Computed properties of MgZrIn6 (P4/mmm)

The starting structure is a calculated one from the Alexandria database (agm005812987).

Method
r2SCAN: meta-GGA DFT (our DFT code), gave the structure
PBEsol: plane-wave DFT (our DFT code), relaxed for itself
PET-MAD-S 1.6: machine-learned potential, relaxed for itself

Computing times, on virtual CPUs of a shared AMD EPYC server
Method | k-points | One run
r2SCAN (our DFT code) | 6×6×8 | 56 s on 1 CPU
PBEsol (our DFT code) | 6×6×8 | 30 s on 1 CPU
MGGAC (VASP) | 6×6×8 | not given
MS2 (GPAW) | 6×6×8 | not given
HSE06 (our DFT code) | 5×5×7 | 61 s on 4 CPUs
PET-MAD-S 1.6 | n/a | under 1 s on 1 CPU
One run is the wall time to compute the 8-atom cell from scratch, at fixed geometry with those k-points, plus any analysis of its bands, orbitals and charges, which differs between methods.

The resistivity is only the part that phonons cause in a perfect, ordered crystal, by the Boltzmann equation with harmonic phonons and no thermal expansion. In tests, half of 74 compounds measured 1.1 to 2 times r2SCAN's value, or 1.2 to 2.1 times PBEsol's, in part from their defects. A quarter measured more, carbides often several times as much, and a few about a third less than was computed. The mean over directions is the inverse of the mean conductivity, and is near a polycrystal's value.

Structure
data_MgZrIn6
_symmetry_space_group_name_H-M 'P4/mmm'
_symmetry_Int_Tables_number 123
_cell_length_a 6.467
_cell_length_b 6.467
_cell_length_c 4.402
_cell_angle_alpha 90
_cell_angle_beta 90
_cell_angle_gamma 90
loop_
_atom_site_label
_atom_site_fract_x
_atom_site_fract_y
_atom_site_fract_z
Mg1 0 0 0
Zr1 0.5 0.5 0
In1 0 0.5 0
In2 0.2484 0.2484 0.5

Properties
Method | Formation energy (eV/atom) | Volume per atom (Å³) | Resistivity from phonons at 300 K (mean over directions), in μΩ cm | Bulk modulus (GPa)
r2SCAN | −0.157 | 23.01 | 24.6 | n/a
PBEsol | −0.140 | 22.52 | 23.2 | 63
PET-MAD-S 1.6 | −0.183 | 22.87 | n/a | 55

It has no band gap in r2SCAN, and the states at the Fermi level are mainly In p and Zr d. It has none in HSE06 either. Local-orbital optB88-vdW in the program CP2K has no result, as it failed a test of convergence.

Stability
At 0 K, r2SCAN finds no imaginary vibration in a supercell of 96 atoms.